Relaxed structures: NdAlSi2

Biaxial strain was applied to NdAlSi2 in the (0001) plane. Positive strain is tensile. The atoms and the rest of the lattice relaxed, so that the only stress is the imposed one.

NdAlSi2 (P-3m1), spin-polarized, relaxed in GAM (VASP):
{"group": "P-3m1", "cell": {"a": 4.047, "c": 11.353}, "sites": [["Al", "2d", "1/3", "2/3", 0.4239], ["Nd", "2c", 0, 0, 0.1833], ["Si", "2d", "1/3", "2/3", 0.0019], ["Si", "2d", "1/3", "2/3", 0.6455]]}

NdAlSi2 (P-3m1), +0.8% biaxial strain in the (0001) plane, spin-polarized, relaxed in PBEsol (our DFT code):
{"group": "P-3m1", "cell": {"a": 4.127, "c": 10.934}, "sites": [["Al", "2d", "1/3", "2/3", 0.415], ["Nd", "2c", 0, 0, 0.1845], ["Si", "2d", "1/3", "2/3", 0.0106], ["Si", "2d", "1/3", "2/3", 0.6496]]}

NdAlSi2 (P-3m1), +0.8% biaxial strain in the (0001) plane, spin-polarized, relaxed in GAM (VASP):
{"group": "P-3m1", "cell": {"a": 4.079, "c": 11.294}, "sites": [["Al", "2d", "1/3", "2/3", 0.4228], ["Nd", "2c", 0, 0, 0.1835], ["Si", "2d", "1/3", "2/3", 0.0023], ["Si", "2d", "1/3", "2/3", 0.6454]]}

NdAlSi2 (P-3m1), +0.8% biaxial strain in the (0001) plane, spin-polarized, relaxed in HSE06 (our DFT code):
{"group": "P-3m1", "cell": {"a": 4.165, "c": 11.049}, "sites": [["Al", "2d", "1/3", "2/3", 0.4155], ["Nd", "2c", 0, 0, 0.1816], ["Si", "2d", "1/3", "2/3", 0.0074], ["Si", "2d", "1/3", "2/3", 0.6464]]}

NdAlSi2 (P-3m1), +0.8% biaxial strain in the (0001) plane, spin-polarized, relaxed in HISS (our DFT code):
{"group": "P-3m1", "cell": {"a": 4.149, "c": 11.081}, "sites": [["Al", "2d", "1/3", "2/3", 0.4159], ["Nd", "2c", 0, 0, 0.1809], ["Si", "2d", "1/3", "2/3", 0.0072], ["Si", "2d", "1/3", "2/3", 0.6457]]}

NdAlSi2 (P-3m1), +1.6% biaxial strain in the (0001) plane, spin-polarized, relaxed in PBEsol (our DFT code):
{"group": "P-3m1", "cell": {"a": 4.16, "c": 10.864}, "sites": [["Al", "2d", "1/3", "2/3", 0.4138], ["Nd", "2c", 0, 0, 0.1846], ["Si", "2d", "1/3", "2/3", 0.0105], ["Si", "2d", "1/3", "2/3", 0.6494]]}

NdAlSi2 (P-3m1), +1.6% biaxial strain in the (0001) plane, spin-polarized, relaxed in GAM (VASP):
{"group": "P-3m1", "cell": {"a": 4.112, "c": 11.226}, "sites": [["Al", "2d", "1/3", "2/3", 0.4214], ["Nd", "2c", 0, 0, 0.1838], ["Si", "2d", "1/3", "2/3", 0.0026], ["Si", "2d", "1/3", "2/3", 0.6454]]}

NdAlSi2 (P-3m1), +1.6% biaxial strain in the (0001) plane, spin-polarized, relaxed in HSE06 (our DFT code):
{"group": "P-3m1", "cell": {"a": 4.198, "c": 10.984}, "sites": [["Al", "2d", "1/3", "2/3", 0.4144], ["Nd", "2c", 0, 0, 0.182], ["Si", "2d", "1/3", "2/3", 0.0076], ["Si", "2d", "1/3", "2/3", 0.6461]]}

NdAlSi2 (P-3m1), +1.6% biaxial strain in the (0001) plane, spin-polarized, relaxed in HISS (our DFT code):
{"group": "P-3m1", "cell": {"a": 4.182, "c": 11.016}, "sites": [["Al", "2d", "1/3", "2/3", 0.4148], ["Nd", "2c", 0, 0, 0.1813], ["Si", "2d", "1/3", "2/3", 0.0073], ["Si", "2d", "1/3", "2/3", 0.6455]]}

NdAlSi2 (P-3m1), +2.4% biaxial strain in the (0001) plane, other dimensions held, spin-polarized, relaxed in PBEsol (our DFT code) (doubtful):
{"group": "P-3m1", "cell": {"a": 4.193, "c": 11.002}, "sites": [["Al", "2d", "1/3", "2/3", 0.4141], ["Nd", "2c", 0, 0, 0.1847], ["Si", "2d", "1/3", "2/3", 0.0109], ["Si", "2d", "1/3", "2/3", 0.6482]]}

NdAlSi2 (P-3m1), +2.4% biaxial strain in the (0001) plane, other dimensions held, spin-polarized, relaxed in GAM (VASP):
{"group": "P-3m1", "cell": {"a": 4.144, "c": 11.356}, "sites": [["Al", "2d", "1/3", "2/3", 0.4218], ["Nd", "2c", 0, 0, 0.1841], ["Si", "2d", "1/3", "2/3", 0.0027], ["Si", "2d", "1/3", "2/3", 0.6439]]}

NdAlSi2 (P-3m1), +2.4% biaxial strain in the (0001) plane, other dimensions held, spin-polarized, relaxed in HSE06 (our DFT code):
{"group": "P-3m1", "cell": {"a": 4.231, "c": 11.112}, "sites": [["Al", "2d", "1/3", "2/3", 0.4146], ["Nd", "2c", 0, 0, 0.1816], ["Si", "2d", "1/3", "2/3", 0.0079], ["Si", "2d", "1/3", "2/3", 0.6452]]}

NdAlSi2 (P-3m1), +2.4% biaxial strain in the (0001) plane, other dimensions held, spin-polarized, relaxed in HISS (our DFT code):
{"group": "P-3m1", "cell": {"a": 4.215, "c": 11.139}, "sites": [["Al", "2d", "1/3", "2/3", 0.415], ["Nd", "2c", 0, 0, 0.1808], ["Si", "2d", "1/3", "2/3", 0.0076], ["Si", "2d", "1/3", "2/3", 0.6446]]}
